Relaxed structures: SnSi5C6

One point defect at a time was put into SnSi5C6: C vacancy (site 1 of 4); C-on-Sn antisite. The perfect cell has 72 atoms. Its lattice was held, and the atoms relaxed.

A neutral C vacancy (site 1 of 4) in SnSi5C6 (Pmm2), 72-atom cell, spin-polarized, relaxed in r2SCAN:
{"group": "Pmm2", "cell": {"a": 9.458, "b": 9.505, "c": 8.931}, "sites": [["C", "1a", 0, 0, 0.4682], ["C", "1d", 0.5, 0.5, 0.2538], ["C", "1d", 0.5, 0.5, 0.7534], ["C", "2e", 0.3249, 0, 0.97], ["C", "2e", 0.3325, 0, 0.4693], ["C", "2f", 0.1672, 0.5, 0.7528], ["C", "2f", 0.1676, 0.5, 0.2554], ["C", "2g", 0, 0.337, 0.5044], ["C", "2g", 0, 0.3444, 0.0077], ["C", "2h", 0.5, 0.1861, 0.7599], ["C", "2h", 0.5, 0.1867, 0.2571], ["C", "4i", 0.1661, 0.1881, 0.7584], ["C", "4i", 0.1663, 0.1878, 0.2562], ["C", "4i", 0.3332, 0.3375, 0.0048], ["C", "4i", 0.3337, 0.3361, 0.5046], ["Si", "1b", 0, 0.5, 0.3776], ["Si", "1b", 0, 0.5, 0.8749], ["Si", "2f", 0.3336, 0.5, 0.8773], ["Si", "2f", 0.3339, 0.5, 0.3782], ["Si", "2g", 0, 0.1771, 0.373], ["Si", "2g", 0, 0.1929, 0.875], ["Si", "2h", 0.5, 0.3398, 0.6277], ["Si", "2h", 0.5, 0.3406, 0.1274], ["Si", "4i", 0.1666, 0.341, 0.6257], ["Si", "4i", 0.1676, 0.3418, 0.1287], ["Si", "4i", 0.3321, 0.1776, 0.8753], ["Si", "4i", 0.3326, 0.1757, 0.3725], ["Sn", "1c", 0.5, 0, 0.1236], ["Sn", "1c", 0.5, 0, 0.6239], ["Sn", "2e", 0.1457, 0, 0.116], ["Sn", "2e", 0.1654, 0, 0.6249]]}

A neutral C vacancy (site 1 of 4) in SnSi5C6 (Pmm2), 72-atom cell, spin-polarized, relaxed in PBEsol:
{"group": "Pmm2", "cell": {"a": 9.454, "b": 9.501, "c": 8.922}, "sites": [["C", "1a", 0, 0, 0.4685], ["C", "1d", 0.5, 0.5, 0.2544], ["C", "1d", 0.5, 0.5, 0.7531], ["C", "2e", 0.3259, 0, 0.9693], ["C", "2e", 0.3325, 0, 0.4694], ["C", "2f", 0.1673, 0.5, 0.753], ["C", "2f", 0.1677, 0.5, 0.2559], ["C", "2g", 0, 0.3369, 0.5044], ["C", "2g", 0, 0.345, 0.0084], ["C", "2h", 0.5, 0.1862, 0.7595], ["C", "2h", 0.5, 0.1867, 0.2571], ["C", "4i", 0.1657, 0.1875, 0.7592], ["C", "4i", 0.1658, 0.1867, 0.2553], ["C", "4i", 0.3333, 0.3377, 0.0049], ["C", "4i", 0.3334, 0.3358, 0.5046], ["Si", "1b", 0, 0.5, 0.3774], ["Si", "1b", 0, 0.5, 0.8742], ["Si", "2f", 0.3337, 0.5, 0.8769], ["Si", "2f", 0.3338, 0.5, 0.3783], ["Si", "2g", 0, 0.1769, 0.3731], ["Si", "2g", 0, 0.1945, 0.8755], ["Si", "2h", 0.5, 0.3398, 0.6272], ["Si", "2h", 0.5, 0.341, 0.1275], ["Si", "4i", 0.1664, 0.341, 0.6258], ["Si", "4i", 0.1678, 0.3421, 0.1286], ["Si", "4i", 0.3325, 0.1757, 0.3724], ["Si", "4i", 0.3325, 0.1781, 0.8752], ["Sn", "1c", 0.5, 0, 0.1245], ["Sn", "1c", 0.5, 0, 0.6244], ["Sn", "2e", 0.1474, 0, 0.1146], ["Sn", "2e", 0.1655, 0, 0.6254]]}

A neutral C-on-Sn antisite in SnSi5C6 (Pmm2), 72-atom cell, relaxed in r2SCAN:
{"group": "Pmm2", "cell": {"a": 9.458, "b": 9.505, "c": 8.931}, "sites": [["C", "1a", 0, 0, 0.1103], ["C", "1b", 0, 0.5, 0.2529], ["C", "1b", 0, 0.5, 0.7512], ["C", "1c", 0.5, 0, 0.4696], ["C", "1c", 0.5, 0, 0.9727], ["C", "2e", 0.135, 0, 0.9997], ["C", "2e", 0.1667, 0, 0.4684], ["C", "2f", 0.3313, 0.5, 0.7508], ["C", "2f", 0.3339, 0.5, 0.2549], ["C", "2g", 0, 0.1576, 0.231], ["C", "2g", 0, 0.1867, 0.7584], ["C", "2h", 0.5, 0.3342, 0.5078], ["C", "2h", 0.5, 0.3379, 0.0036], ["C", "4i", 0.1637, 0.3333, 0.4995], ["C", "4i", 0.1668, 0.3385, 0.0043], ["C", "4i", 0.3295, 0.1832, 0.764], ["C", "4i", 0.3343, 0.1872, 0.2571], ["Si", "1d", 0.5, 0.5, 0.3805], ["Si", "1d", 0.5, 0.5, 0.8746], ["Si", "2f", 0.166, 0.5, 0.3763], ["Si", "2f", 0.1662, 0.5, 0.876], ["Si", "2g", 0, 0.3345, 0.1239], ["Si", "2g", 0, 0.3391, 0.6254], ["Si", "2h", 0.5, 0.1757, 0.8766], ["Si", "2h", 0.5, 0.1763, 0.3741], ["Si", "4i", 0.1602, 0.1744, 0.8825], ["Si", "4i", 0.1637, 0.1702, 0.3649], ["Si", "4i", 0.3302, 0.3369, 0.628], ["Si", "4i", 0.3337, 0.3409, 0.1275], ["Sn", "1a", 0, 0, 0.6236], ["Sn", "2e", 0.3268, 0, 0.1254], ["Sn", "2e", 0.3325, 0, 0.6244]]}

A neutral C-on-Sn antisite in SnSi5C6 (Pmm2), 72-atom cell, relaxed in PBEsol:
{"group": "Pmm2", "cell": {"a": 9.454, "b": 9.501, "c": 8.922}, "sites": [["C", "1a", 0, 0, 0.1129], ["C", "1b", 0, 0.5, 0.2528], ["C", "1b", 0, 0.5, 0.7512], ["C", "1c", 0.5, 0, 0.4696], ["C", "1c", 0.5, 0, 0.9725], ["C", "2e", 0.1337, 0, 0.0014], ["C", "2e", 0.1667, 0, 0.4686], ["C", "2f", 0.3311, 0.5, 0.7504], ["C", "2f", 0.3341, 0.5, 0.2552], ["C", "2g", 0, 0.1542, 0.2289], ["C", "2g", 0, 0.1865, 0.7586], ["C", "2h", 0.5, 0.3341, 0.5082], ["C", "2h", 0.5, 0.3381, 0.0033], ["C", "4i", 0.1635, 0.333, 0.499], ["C", "4i", 0.1669, 0.3386, 0.0044], ["C", "4i", 0.3292, 0.183, 0.7643], ["C", "4i", 0.3343, 0.1872, 0.2571], ["Si", "1d", 0.5, 0.5, 0.3809], ["Si", "1d", 0.5, 0.5, 0.8739], ["Si", "2f", 0.166, 0.5, 0.3762], ["Si", "2f", 0.1661, 0.5, 0.8759], ["Si", "2g", 0, 0.3339, 0.1239], ["Si", "2g", 0, 0.339, 0.6252], ["Si", "2h", 0.5, 0.1759, 0.8765], ["Si", "2h", 0.5, 0.1764, 0.3743], ["Si", "4i", 0.1601, 0.1738, 0.8833], ["Si", "4i", 0.1633, 0.1701, 0.3644], ["Si", "4i", 0.3299, 0.3366, 0.6277], ["Si", "4i", 0.3338, 0.3411, 0.1272], ["Sn", "1a", 0, 0, 0.6239], ["Sn", "2e", 0.3269, 0, 0.1254], ["Sn", "2e", 0.3325, 0, 0.6246]]}
